Relaxed structures: ZrMo3Te8

In ZrMo3Te8, a fraction x of the Mo atoms was replaced by W. Every composition used one cell of 12 atoms with 3 of these sites, and the atoms and the lattice relaxed.

ZrMoW2Te8 (Pm), unstable to distortion according to a learned potential, relaxed in rVV10:
{"group": "Pm", "cell": {"a": 6.622, "b": 3.597, "c": 13.789, "beta": 93.24}, "sites": [["Mo", "1a", 0.8113, 0, 0.9932], ["Te", "1a", 0.0868, 0, 0.1513], ["Te", "1a", 0.4026, 0, 0.8979], ["Te", "1a", 0.5585, 0, 0.3417], ["Te", "1a", 0.9647, 0, 0.6145], ["Te", "1b", 0.0822, 0.5, 0.3906], ["Te", "1b", 0.4327, 0.5, 0.6517], ["Te", "1b", 0.5749, 0.5, 0.1027], ["Te", "1b", 0.8956, 0.5, 0.8502], ["W", "1a", 0.3227, 0, 0.5033], ["W", "1b", 0.1677, 0.5, 0.008], ["Zr", "1b", 0.7004, 0.5, 0.4948]]}
